Computed properties of Cu2InAlO4 (P2/m)

The starting structure is that of CuInO2 (R-3m), with 1/2 of the In replaced by Al in one ordered arrangement.

How was it computed?
VASP relaxed the cell in PBEsol, with PBE PAW potentials (O, Al, Cu, In_d), a 520 eV cutoff, Gaussian smearing of 0.02 eV. That geometry also served for G0W0@PBEsol (VASP) and r2SCAN+rVV10 (VASP). A copy was also relaxed with the machine-learned potential MACE-MPA-0.

Computing times, on virtual CPUs of a shared server
Method | k-points | One run
PBEsol (VASP) | 5×8×4 | 2.1 min on 1 CPU
r2SCAN+rVV10 (VASP) | 5×8×4 | 6.1 min on 2 CPUs
HSE06 (VASP) | 3×5×3 | 6.6 min on 6 CPUs
G0W0@PBEsol (VASP) | 2×4×2 | 7.8 min on 16 CPUs
MACE-MPA-0 | n/a | under 1 s on 1 CPU
One run is the wall time to compute the 8-atom cell from scratch, at fixed geometry with those k-points, plus any analysis of its bands, orbitals and charges, which differs between methods.

The G0W0@PBEsol gap is rough, as its k-mesh is coarse.

Where are the atoms?
data_Cu2InAlO4
_symmetry_space_group_name_H-M 'P2/m'
_symmetry_Int_Tables_number 10
_cell_length_a 5.409
_cell_length_b 3.06
_cell_length_c 5.97
_cell_angle_alpha 90
_cell_angle_beta 108
_cell_angle_gamma 90
loop_
_atom_site_label
_atom_site_fract_x
_atom_site_fract_y
_atom_site_fract_z
O1 0.0804 0 0.3237
O2 0.6423 0.5 0.3208
Al1 0 0.5 0.5
Cu1 0 0 0
Cu2 0.5 0.5 0
In1 0.5 0 0.5

Al has 6 O at 1.90 to 1.98 Å; In has 6 O at 2.14 to 2.19 Å.

What is known of its stability?
At 0 K, PBEsol finds no imaginary vibration at the zone centre.

What does the calculation predict?
Property | Method and value
Band gap (eV) | PBEsol gives 1.06, G0W0@PBEsol gives 2.25, r2SCAN+rVV10 gives 1.39
Formation energy (eV/atom) | PBEsol gives −1.612, MACE-MPA-0 gives −1.682
Volume per atom (Å³) | PBEsol gives 11.75, MACE-MPA-0 gives 12.27
Bulk modulus (GPa) | MACE-MPA-0 gives 139
Harmonic-mean electron mass (m_e) | PBEsol gives 0.572
Harmonic-mean hole mass (m_e) | PBEsol gives 1.12

In PBEsol the gap is indirect; the valence edge is mainly Cu d.